Relaxed structures: NbW6

In NbW6, every Nb atom was replaced by Mo or Ta. Each began in the structure of NbW6, and the atoms and the lattice relaxed within its symmetry.

NbW6 (C2/m), relaxed in r2SCAN (VASP):
{"group": "C2/m", "cell": {"a": 18.331, "b": 4.51, "c": 2.756, "beta": 95.68}, "sites": [["Nb", "2b", 0, 0.5, 0], ["W", "4i", 0.0729, 0, 0.7158], ["W", "4i", 0.1443, 0.5, 0.4352], ["W", "4i", 0.215, 0, 0.1445]]}

NbW6 (C2/m), relaxed in PBEsol (Quantum ESPRESSO):
{"group": "C2/m", "cell": {"a": 18.211, "b": 4.481, "c": 2.737, "beta": 95.69}, "sites": [["Nb", "2b", 0, 0.5, 0], ["W", "4i", 0.0727, 0, 0.7164], ["W", "4i", 0.1441, 0.5, 0.4347], ["W", "4i", 0.2149, 0, 0.1445]]}

NbW6 (C2/m), relaxed in LDA (SIESTA):
{"group": "C2/m", "cell": {"a": 18.132, "b": 4.46, "c": 2.726, "beta": 95.72}, "sites": [["Nb", "2b", 0, 0.5, 0], ["W", "4i", 0.0727, 0, 0.7164], ["W", "4i", 0.1441, 0.5, 0.4348], ["W", "4i", 0.2149, 0, 0.1444]]}

MoW6 (C2/m), relaxed in r2SCAN (VASP):
{"group": "C2/m", "cell": {"a": 18.223, "b": 4.481, "c": 2.747, "beta": 95.79}, "sites": [["Mo", "2b", 0, 0.5, 0], ["W", "4i", 0.0713, 0, 0.7162], ["W", "4i", 0.1427, 0.5, 0.4288], ["W", "4i", 0.2143, 0, 0.143]]}

MoW6 (C2/m), relaxed in LDA (SIESTA):
{"group": "C2/m", "cell": {"a": 18.03, "b": 4.434, "c": 2.716, "beta": 95.77}, "sites": [["Mo", "2b", 0, 0.5, 0], ["W", "4i", 0.0713, 0, 0.7158], ["W", "4i", 0.1426, 0.5, 0.4289], ["W", "4i", 0.2142, 0, 0.1429]]}

TaW6 (C2/m), relaxed in r2SCAN (VASP):
{"group": "C2/m", "cell": {"a": 18.318, "b": 4.507, "c": 2.762, "beta": 95.75}, "sites": [["Ta", "2b", 0, 0.5, 0], ["W", "4i", 0.0728, 0, 0.7119], ["W", "4i", 0.1442, 0.5, 0.4354], ["W", "4i", 0.215, 0, 0.144]]}

TaW6 (C2/m), relaxed in PBEsol (Quantum ESPRESSO):
{"group": "C2/m", "cell": {"a": 18.197, "b": 4.479, "c": 2.743, "beta": 95.72}, "sites": [["Ta", "2b", 0, 0.5, 0], ["W", "4i", 0.0727, 0, 0.713], ["W", "4i", 0.1441, 0.5, 0.4349], ["W", "4i", 0.215, 0, 0.1441]]}

TaW6 (C2/m), relaxed in LDA (SIESTA):
{"group": "C2/m", "cell": {"a": 18.113, "b": 4.457, "c": 2.729, "beta": 95.75}, "sites": [["Ta", "2b", 0, 0.5, 0], ["W", "4i", 0.0726, 0, 0.7133], ["W", "4i", 0.144, 0.5, 0.4348], ["W", "4i", 0.2149, 0, 0.1441]]}
